Relaxed structures: InTe

In InTe, every In atom was replaced by Ga or Bi. Each began in the structure of InTe, and the atoms and the lattice relaxed within its symmetry.

InTe (Fm-3m), relaxed in SCAN (VASP):
{"group": "Fm-3m", "cell": {"a": 6.217}, "sites": [["In", "4a", 0, 0, 0], ["Te", "4b", 0, 0, 0.5]]}

GaTe (Fm-3m), relaxed in BEEF-vdW (VASP):
{"group": "Fm-3m", "cell": {"a": 5.991}, "sites": [["Ga", "4a", 0, 0, 0], ["Te", "4b", 0, 0, 0.5]]}

GaTe (Fm-3m), relaxed in LDA (GPAW):
{"group": "Fm-3m", "cell": {"a": 5.743}, "sites": [["Ga", "4a", 0, 0, 0], ["Te", "4b", 0, 0, 0.5]]}

BiTe (Fm-3m), held on the lattice of InTe, relaxed in r2SCAN (VASP):
{"group": "Fm-3m", "cell": {"a": 6.231}, "sites": [["Bi", "4a", 0, 0, 0], ["Te", "4b", 0, 0, 0.5]]}

BiTe (Fm-3m), held on the lattice of InTe, relaxed in PBEsol (VASP):
{"group": "Fm-3m", "cell": {"a": 6.161}, "sites": [["Bi", "4a", 0, 0, 0], ["Te", "4b", 0, 0, 0.5]]}

BiTe (Fm-3m), held on the lattice of InTe, relaxed in BEEF-vdW (VASP):
{"group": "Fm-3m", "cell": {"a": 6.369}, "sites": [["Bi", "4a", 0, 0, 0], ["Te", "4b", 0, 0, 0.5]]}

BiTe (Fm-3m), held on the lattice of InTe, relaxed in LDA (GPAW):
{"group": "Fm-3m", "cell": {"a": 6.085}, "sites": [["Bi", "4a", 0, 0, 0], ["Te", "4b", 0, 0, 0.5]]}

BiTe (Fm-3m), held on the lattice of InTe, relaxed in SCAN (VASP):
{"group": "Fm-3m", "cell": {"a": 6.217}, "sites": [["Bi", "4a", 0, 0, 0], ["Te", "4b", 0, 0, 0.5]]}
